Monoclinic K2H2Se from first principles

This crystal was modelled from K2H2Te (C2/c) by replacing Te by Se. The last HSE06 run on this cell left a force of 0.07 eV/Å, so it isn't at rest in the electronic state that this run found.

Method
Structure relaxed by HSE06 in our DFT code. Relaxed separately: r2SCAN (our DFT code), r2SCAN+SOC (our DFT code) and PBEsol+SOC (our DFT code).

Computing times, on virtual CPUs of a shared AMD EPYC server
Method | k-points | One run
HSE06 (our DFT code) | 5×5×3 | 70 s on 2 CPUs
r2SCAN (our DFT code) | 5×5×3 | 40 s on 1 CPU
PBEsol+SOC (our DFT code) | 5×5×3 | 50 s on 1 CPU
r2SCAN+SOC (our DFT code) | 5×5×3 | 59 s on 2 CPUs
SCAN+rVV10 (VASP) | 5×5×3 | not given
DD-RSH-CAM (our DFT code) | 3×3×2 | 63 s on 1 CPU
HSE06+BSE (VASP) | 5×5×3 | not given
One run is the wall time to compute the 10-atom cell from scratch, at fixed geometry with those k-points, plus any analysis of its bands, orbitals and charges, which differs between methods. One run of DD-RSH-CAM (our DFT code) leaves out the run for its permittivity. The time of a method with +BSE in its name includes its semilocal bands and screening, but not the run whose gap it borrows.

A review of the runs doubts the highest phonon at Γ, band gap and harmonic-mean electron mass from r2SCAN (our DFT code), as this method may have relaxed the cell to another structure than the given one. A review of the runs doubts the highest phonon at Γ from HSE06 (our DFT code), as the cell may not be fully relaxed.

Structure
Monoclinic, C2/c (No. 15), with a = 9.642 Å, b = 5.444 Å, c = 9.457 Å, β = 110.7°
H 8f (0.280, 0.203, 0.517)
K 8f (0.127, 0.234, 0.127)
Se 4e (0, 0.728, 1/4)

Properties
Property | HSE06 | r2SCAN | r2SCAN+SOC | PBEsol+SOC
Band gap (eV) | 4.40 | 3.84 | 3.97 | 3.45
Formation energy (eV/atom) | −0.714 | −0.781 | −0.781 | −0.659
Volume per atom (Å³) | 23.22 | 22.81 | 22.82 | 22.11
Bulk modulus (GPa) | n/a | n/a | n/a | 18
Harmonic-mean electron mass (m_e) | n/a | 0.606 | n/a | n/a
Shear modulus (GPa) | n/a | n/a | n/a | 7
Debye temperature from elasticity (K) | n/a | n/a | n/a | 206
Highest TO phonon at Γ (cm⁻¹) | 4246 | 4260 | n/a | 3980

In HSE06 the gap is indirect. The hybrid DD-RSH-CAM in our DFT code disagrees on the band gap, giving 5.72 eV. Excitons were added by the Bethe-Salpeter equation (HSE06+BSE, in VASP), on PBEsol bands moved rigidly to the gap of HSE06. In tests, such excitons' binding energies lay up to 35% above those of published calculations. The ions are held still. In a polar crystal their screening weakens the real binding, at times severalfold if it is well under 1 eV. The equation's k-mesh and limited bands can put its refractive index 5% off, or 10% near the absorption edge. HSE06's gap is often 1 to 3 eV too narrow in a wide-gap crystal, and about 1 eV in a thin film, which puts the excitons too low by as much, and an index up to 15% too high. In HSE06+BSE, the lowest direct exciton's binding energy is 1.05 eV, the lowest bright exciton's energy is 3.40 eV and the mean refractive index at 589 nm is 2.20. The binding energy counts from the smallest direct gap, and that exciton is bright.

Stability
At 0 K, HSE06 finds no imaginary vibration at the zone centre, though PBEsol in the program GPAW finds it unstable, with imaginary vibration at the zone centre (down to 98i cm⁻¹).